Monoclinic As2S5 from first principles

As2S5 was derived from As2Te5 (C2/m) by replacing Te by S.

VASP relaxed the cell in rev-vdW-DF2, with PBE PAW potentials (S, As), a 370 eV cutoff, Gaussian smearing of 0.1 eV. That geometry also served for the hybrid HSE06+D3(BJ) (VASP), r2SCAN+D3(BJ) (GPAW) and TM (VASP).

Computing times, on virtual CPUs of a shared Intel Xeon server
Method | k-points | One run
rev-vdW-DF2 (VASP) | 9×9×9 | not given
r2SCAN+D3(BJ) (GPAW) | 9×9×9 | 15 min on 8 CPUs
TM (VASP) | 9×9×9 | not given
HSE06+D3(BJ) (VASP) | 10×10×10 | not given
One run is the wall time to compute the 7-atom cell from scratch, at fixed geometry with those k-points, plus any analysis of its bands, orbitals and charges, which differs between methods. HSE06+D3(BJ) (VASP) takes its exact exchange from every second k-point along each axis.

The cell's proportions changed by 50% as it relaxed. A machine-learned potential finds that this structure, once disturbed, distorts and gains at least 52 meV per atom. The formation energy's elemental references include the S8 molecule. TM is Tao and Mo's meta-GGA, which comes from an expansion of the density matrix. TM typically makes a semiconductor's gap 1.0 eV too narrow. A review of the runs doubts the formation energy, as the reference from which the result counts may be unsound.

{"space_group": "C2/m (No. 12)", "abc_angstrom": [12.628, 3.375, 7.956], "angles": [90, 107.34, 90], "sites": [["As", "4i", 0.3416, 0, 0.1826], ["S", "2a", 0, 0, 0], ["S", "4i", 0.1728, 0, 0.6281], ["S", "4i", 0.5314, 0, 0.2295]]}

As has 3 S at 2.31 Å.

Property | Method and value
Band gap (eV) | rev-vdW-DF2 gives 1.13, HSE06+D3(BJ) gives 1.96, r2SCAN+D3(BJ) gives 1.40, TM gives 1.28
Formation energy (eV/atom) | rev-vdW-DF2 gives −0.082
Volume per atom (Å³) | rev-vdW-DF2 gives 23.12
Harmonic-mean electron mass (m_e) | rev-vdW-DF2 gives 0.315, TM gives 0.327
Harmonic-mean hole mass (m_e) | rev-vdW-DF2 gives 0.73, TM gives 0.80

In rev-vdW-DF2 the gap is indirect; the valence edge is mainly S p; the conduction edge is mainly S p and As p.